NbTaRu4 (Amm2)

This crystal was modelled from WMo5 (Cmmm) by replacing W by Nb, then replacing Mo by Ta, then replacing 80% of the Ta by Ru in an ordered pattern.

How was it computed?
Structure relaxed by r2SCAN in our DFT code. Also run on that structure: LDA (VASP). Relaxed separately: PBEsol (our DFT code) and the machine-learned potential SevenNet-l3i5.

Computing times, on virtual CPUs of a shared AMD EPYC server
Method | k-points | One run
r2SCAN (our DFT code) | 11×8×11 | 2.4 min on 1 CPU
PBEsol (our DFT code) | 11×8×11 | 86 s on 1 CPU
LDA (VASP) | 11×8×11 | not given
SevenNet-l3i5 | n/a | under 1 s on 1 CPU
One run is the wall time to compute the 6-atom cell from scratch, at fixed geometry with those k-points, plus any analysis of its bands, orbitals and charges, which differs between methods.

A machine-learned potential finds that this structure, once disturbed, distorts and gains at least 91 meV per atom. The density of states is a broadened average over interpolated bands, and can be 20% or more from the value at the Fermi level itself.

Where are the atoms?
data_NbTaRu4
_symmetry_space_group_name_H-M 'Amm2'
_symmetry_Int_Tables_number 38
_cell_length_a 4.379
_cell_length_b 3.131
_cell_length_c 13.403
_cell_angle_alpha 90
_cell_angle_beta 90
_cell_angle_gamma 90
loop_
_atom_site_label
_atom_site_fract_x
_atom_site_fract_y
_atom_site_fract_z
Ru1 0.5 0 0.5046
Ru2 0 0 0.6628
Ru3 0 0 0.3501
Ru4 0.5 0 0.817
Ta1 0.5 0 0.1704
Nb1 0 0 0.9951

What is known of its stability?
At 0 K, r2SCAN finds it unstable, with imaginary vibration at the zone centre (down to 35i cm⁻¹).

What does the calculation predict?
Property | Method and value
Formation energy (eV/atom) | r2SCAN gives −0.131, PBEsol gives −0.046, SevenNet-l3i5 gives −0.175
Volume per atom (Å³) | r2SCAN gives 15.32, PBEsol gives 15.05, SevenNet-l3i5 gives 15.29
Density of states within 0.4 eV of E_F (states/eV per atom) | r2SCAN gives 0.70, PBEsol gives 0.84, LDA gives 0.85

It has no band gap in r2SCAN, and the states at the Fermi level are mainly Ru d.